Relaxed structures: CdHgSTe

Biaxial strain was applied to CdHgSTe in the (0001) plane. Positive strain is tensile. Indices refer to the conventional cell of the ordered crystal (P3m1). The atoms and the rest of the lattice relaxed, so that the only stress is the imposed one.

CdHgSTe (P3m1), -2% biaxial strain in the (0001) plane, relaxed in PBEsol (VASP):
{"group": "P3m1", "cell": {"a": 4.285, "c": 7.29}, "sites": [["Cd", "1a", 0, 0, 0.5295], ["Hg", "1c", "2/3", "1/3", 0.9818], ["S", "1a", 0, 0, 0.8733], ["Te", "1c", "2/3", "1/3", 0.3654]]}

CdHgSTe (P3m1), -1% biaxial strain in the (0001) plane, relaxed in PBEsol (VASP):
{"group": "P3m1", "cell": {"a": 4.329, "c": 7.231}, "sites": [["Cd", "1a", 0, 0, 0.5276], ["Hg", "1c", "2/3", "1/3", 0.9799], ["S", "1a", 0, 0, 0.875], ["Te", "1c", "2/3", "1/3", 0.3675]]}

CdHgSTe (P3m1), +1% biaxial strain in the (0001) plane, relaxed in PBEsol (VASP):
{"group": "P3m1", "cell": {"a": 4.416, "c": 7.113}, "sites": [["Cd", "1a", 0, 0, 0.5238], ["Hg", "1c", "2/3", "1/3", 0.9764], ["S", "1a", 0, 0, 0.8781], ["Te", "1c", "2/3", "1/3", 0.3717]]}

CdHgSTe (P3m1), +2% biaxial strain in the (0001) plane, relaxed in PBEsol (VASP):
{"group": "P3m1", "cell": {"a": 4.46, "c": 7.056}, "sites": [["Cd", "1a", 0, 0, 0.5219], ["Hg", "1c", "2/3", "1/3", 0.9749], ["S", "1a", 0, 0, 0.8795], ["Te", "1c", "2/3", "1/3", 0.3738]]}

CdHgSTe (P3m1), +2% biaxial strain in the (0001) plane, other dimensions held, relaxed in PBEsol (VASP):
{"group": "P3m1", "cell": {"a": 4.46, "c": 7.172}, "sites": [["Cd", "1a", 0, 0, 0.5232], ["Hg", "1c", "2/3", "1/3", 0.9774], ["S", "1a", 0, 0, 0.877], ["Te", "1c", "2/3", "1/3", 0.3724]]}
